Relaxed structures: MnSe2

One point defect at a time was put into MnSe2: Mn vacancy; Se vacancy. The perfect cell has 24 atoms. Its lattice was held, and the atoms relaxed.

A neutral Mn vacancy in MnSe2 (Pa-3), 24-atom cell, spin-polarized, relaxed in PBEsol (VASP):
{"group": "R-3", "cell": {"a": 8.2, "c": 20.085}, "sites": [["Mn", "3b", 0, 0, 0.5], ["Mn", "9d", 0, 0.5, 0.5], ["Mn", "9e", 0, 0.5, 0], ["Se", "6c", 0, 0, 0.1856], ["Se", "6c", 0, 0, 0.3139], ["Se", "18f", 0.0047, 0.253, 0.5627], ["Se", "18f", 0.006, 0.7451, 0.937]]}
